Relaxed structures: Au3SbBi2

Films of Au3SbBi2 with (100) faces were cut to different thicknesses. Each has the bulk's composition, and bare surfaces. Indices refer to the conventional cell of the ordered crystal (Cmcm). On the hexagonal axes of the simpler crystal in which Sb and Bi aren't told apart, (100) is of the type {11-20}. The in-plane lattice was held at the bulk's, and all atoms relaxed.

Au3SbBi2 (Cmcm), relaxed in PBEsol:
{"group": "Cmcm", "cell": {"a": 13.573, "b": 7.781, "c": 5.53}, "sites": [["Au", "4a", 0, 0, 0], ["Au", "8e", 0.1539, 0.5, 0], ["Bi", "8g", 0.1718, 0.1612, 0.75], ["Sb", "4c", 0, 0.3239, 0.25]]}

The (100) surface of Au3SbBi2 (Cmcm), 6.8 Å film, relaxed in r2SCAN:
12
Lattice="7.8254 0 0 0 5.5922 0 0 0 17.6634" pbc="T T F"
Bi 5.248 1.398 6.553
Bi 2.578 4.194 6.553
Au 0 0 6.913
Au 0 2.796 6.913
Au 3.913 0 8.832
Sb 1.539 1.398 8.832
Au 3.913 2.796 8.832
Sb 6.286 4.194 8.832
Au 0 0 10.75
Au 0 2.796 10.75
Bi 5.248 1.398 11.11
Bi 2.578 4.194 11.11

The (100) surface of Au3SbBi2 (Cmcm), 6.8 Å film, relaxed in PBEsol:
12
Lattice="7.7804 0 0 0 5.5306 0 0 0 17.6634" pbc="T T F"
Bi 5.189 1.383 6.563
Bi 2.591 4.148 6.563
Au 0 0 6.917
Au 0 2.765 6.917
Au 3.89 0 8.832
Sb 1.513 1.383 8.832
Au 3.89 2.765 8.832
Sb 6.268 4.148 8.832
Au 0 0 10.746
Au 0 2.765 10.746
Bi 5.189 1.383 11.1
Bi 2.591 4.148 11.1

The (100) surface of Au3SbBi2 (Cmcm), 13.6 Å film, relaxed in r2SCAN:
24
Lattice="7.8254 0 0 0 5.5922 0 0 0 24.45" pbc="T T F"
Bi 5.339 1.398 6.512
Bi 2.487 4.194 6.512
Au 0 0 6.933
Au 0 2.796 6.933
Au 3.913 0 8.711
Au 3.913 2.796 8.711
Sb 1.499 1.398 8.873
Sb 6.326 4.194 8.873
Au 0 0 10.952
Au 0 2.796 10.952
Bi 5.202 1.398 11.109
Bi 2.624 4.194 11.109
Bi 1.289 1.398 13.341
Bi 6.536 4.194 13.341
Au 3.913 0 13.498
Au 3.913 2.796 13.498
Sb 5.412 1.398 15.577
Sb 2.414 4.194 15.577
Au 0 0 15.739
Au 0 2.796 15.739
Au 3.913 0 17.517
Au 3.913 2.796 17.517
Bi 1.426 1.398 17.938
Bi 6.399 4.194 17.938

The (100) surface of Au3SbBi2 (Cmcm), 13.6 Å film, relaxed in PBEsol:
24
Lattice="7.7804 0 0 0 5.5306 0 0 0 24.45" pbc="T T F"
Bi 5.266 1.383 6.551
Bi 2.514 4.148 6.551
Au 0 0 6.957
Au 0 2.765 6.957
Au 3.89 0 8.75
Au 3.89 2.765 8.75
Sb 1.471 1.383 8.901
Sb 6.309 4.148 8.901
Au 0 0 10.944
Au 0 2.765 10.944
Bi 5.15 1.383 11.126
Bi 2.63 4.148 11.126
Bi 1.26 1.383 13.324
Bi 6.521 4.148 13.324
Au 3.89 0 13.506
Au 3.89 2.765 13.506
Sb 5.361 1.383 15.549
Sb 2.419 4.148 15.549
Au 0 0 15.7
Au 0 2.765 15.7
Au 3.89 0 17.493
Au 3.89 2.765 17.493
Bi 1.376 1.383 17.899
Bi 6.405 4.148 17.899

The (100) surface of Au3SbBi2 (Cmcm), 20.4 Å film, relaxed in r2SCAN:
36
Lattice="7.8254 0 0 0 5.5922 0 0 0 31.2366" pbc="T T F"
Bi 5.311 1.398 6.479
Bi 2.514 4.194 6.479
Au 0 0 6.905
Au 0 2.796 6.905
Au 3.913 0 8.694
Au 3.913 2.796 8.694
Sb 1.49 1.398 8.849
Sb 6.336 4.194 8.849
Au 0 0 10.892
Au 0 2.796 10.892
Bi 5.185 1.398 11.1
Bi 2.64 4.194 11.1
Bi 1.283 1.398 13.272
Bi 6.543 4.194 13.272
Au 3.913 0 13.516
Au 3.913 2.796 13.516
Au 0 0 15.618
Sb 5.318 1.398 15.618
Au 0 2.796 15.618
Sb 2.507 4.194 15.618
Au 3.913 0 17.72
Au 3.913 2.796 17.72
Bi 1.283 1.398 17.964
Bi 6.543 4.194 17.964
Bi 5.185 1.398 20.137
Bi 2.64 4.194 20.137
Au 0 0 20.345
Au 0 2.796 20.345
Sb 1.49 1.398 22.388
Sb 6.336 4.194 22.388
Au 3.913 0 22.543
Au 3.913 2.796 22.543
Au 0 0 24.332
Au 0 2.796 24.332
Bi 5.311 1.398 24.758
Bi 2.514 4.194 24.758

The (100) surface of Au3SbBi2 (Cmcm), 20.4 Å film, relaxed in PBEsol:
36
Lattice="7.7804 0 0 0 5.5306 0 0 0 31.2366" pbc="T T F"
Bi 5.237 1.383 6.542
Bi 2.543 4.148 6.542
Au 0 0 6.947
Au 0 2.765 6.947
Au 3.89 0 8.76
Au 3.89 2.765 8.76
Sb 1.461 1.383 8.9
Sb 6.32 4.148 8.9
Au 0 0 10.922
Au 0 2.765 10.922
Bi 5.142 1.383 11.137
Bi 2.639 4.148 11.137
Bi 1.262 1.383 13.289
Bi 6.518 4.148 13.289
Au 3.89 0 13.534
Au 3.89 2.765 13.534
Au 0 0 15.618
Sb 5.28 1.383 15.618
Au 0 2.765 15.618
Sb 2.5 4.148 15.618
Au 3.89 0 17.702
Au 3.89 2.765 17.702
Bi 1.262 1.383 17.948
Bi 6.518 4.148 17.948
Bi 5.142 1.383 20.099
Bi 2.639 4.148 20.099
Au 0 0 20.314
Au 0 2.765 20.314
Sb 1.461 1.383 22.337
Sb 6.32 4.148 22.337
Au 3.89 0 22.477
Au 3.89 2.765 22.477
Au 0 0 24.289
Au 0 2.765 24.289
Bi 5.237 1.383 24.695
Bi 2.543 4.148 24.695
